Relaxed structures: RhCo6

Biaxial strain was applied to RhCo6 in the (001) plane. Positive strain is tensile. Indices refer to the conventional cell of the ordered crystal (C2/m). On the cubic axes of the simpler crystal in which Co and Rh aren't told apart, (001) is of the type {331}. The atoms and the rest of the lattice relaxed, so that the only stress is the imposed one.

RhCo6 (C2/m), +0.5% biaxial strain in the (001) plane, spin-polarized, relaxed in r2SCAN (VASP):
{"group": "C2/m", "cell": {"a": 10.945, "b": 2.57, "c": 6.161, "beta": 111.67}, "sites": [["Co", "4i", 0.0716, 0.5, 0.207], ["Co", "4i", 0.1454, 0, 0.9324], ["Co", "4i", 0.2189, 0.5, 0.6461], ["Rh", "2c", 0, 0, 0.5]]}

RhCo6 (C2/m), +0.5% biaxial strain in the (001) plane, spin-polarized, relaxed in PBEsol (VASP):
{"group": "C2/m", "cell": {"a": 10.781, "b": 2.528, "c": 6.083, "beta": 111.53}, "sites": [["Co", "4i", 0.0715, 0.5, 0.2046], ["Co", "4i", 0.1461, 0, 0.933], ["Co", "4i", 0.221, 0.5, 0.6471], ["Rh", "2c", 0, 0, 0.5]]}

RhCo6 (C2/m), +1% biaxial strain in the (001) plane, spin-polarized, relaxed in r2SCAN (VASP):
{"group": "C2/m", "cell": {"a": 11.0, "b": 2.582, "c": 6.151, "beta": 111.87}, "sites": [["Co", "4i", 0.0718, 0.5, 0.2073], ["Co", "4i", 0.1455, 0, 0.9326], ["Co", "4i", 0.2186, 0.5, 0.6457], ["Rh", "2c", 0, 0, 0.5]]}

RhCo6 (C2/m), +1% biaxial strain in the (001) plane, spin-polarized, relaxed in PBEsol (VASP):
{"group": "C2/m", "cell": {"a": 10.834, "b": 2.541, "c": 6.071, "beta": 111.75}, "sites": [["Co", "4i", 0.0718, 0.5, 0.205], ["Co", "4i", 0.1462, 0, 0.9333], ["Co", "4i", 0.2207, 0.5, 0.6467], ["Rh", "2c", 0, 0, 0.5]]}

RhCo6 (C2/m), +1.5% biaxial strain in the (001) plane, spin-polarized, relaxed in r2SCAN (VASP):
{"group": "C2/m", "cell": {"a": 11.054, "b": 2.595, "c": 6.141, "beta": 112.05}, "sites": [["Co", "4i", 0.072, 0.5, 0.2077], ["Co", "4i", 0.1456, 0, 0.9328], ["Co", "4i", 0.2184, 0.5, 0.6454], ["Rh", "2c", 0, 0, 0.5]]}

RhCo6 (C2/m), +1.5% biaxial strain in the (001) plane, spin-polarized, relaxed in PBEsol (VASP):
{"group": "C2/m", "cell": {"a": 10.888, "b": 2.553, "c": 6.059, "beta": 111.95}, "sites": [["Co", "4i", 0.072, 0.5, 0.2054], ["Co", "4i", 0.1463, 0, 0.9336], ["Co", "4i", 0.2204, 0.5, 0.6462], ["Rh", "2c", 0, 0, 0.5]]}

RhCo6 (C2/m), +1.5% biaxial strain in the (001) plane, other dimensions held, spin-polarized, relaxed in r2SCAN (VASP):
{"group": "C2/m", "cell": {"a": 11.054, "b": 2.595, "c": 6.185, "beta": 111.74}, "sites": [["Co", "4i", 0.0717, 0.5, 0.2076], ["Co", "4i", 0.1455, 0, 0.9326], ["Co", "4i", 0.2183, 0.5, 0.6457], ["Rh", "2c", 0, 0, 0.5]]}

RhCo6 (C2/m), +1.5% biaxial strain in the (001) plane, other dimensions held, spin-polarized, relaxed in PBEsol (VASP):
{"group": "C2/m", "cell": {"a": 10.888, "b": 2.553, "c": 6.108, "beta": 111.6}, "sites": [["Co", "4i", 0.0717, 0.5, 0.2049], ["Co", "4i", 0.1462, 0, 0.9332], ["Co", "4i", 0.2207, 0.5, 0.6469], ["Rh", "2c", 0, 0, 0.5]]}
